Relaxed structures: ZnTe

In ZnTe, a fraction x of the Te atoms was replaced by O. Every composition used one cell of 8 atoms with 4 of these sites, and the atoms and the lattice relaxed.

Zn4Te3O (P-43m), relaxed in LDA (ABINIT):
{"group": "P-43m", "cell": {"a": 5.618}, "sites": [["O", "1b", 0.5, 0.5, 0.5], ["Te", "3d", 0, 0, 0.5], ["Zn", "4e", 0.2912, 0.2912, 0.2912]]}
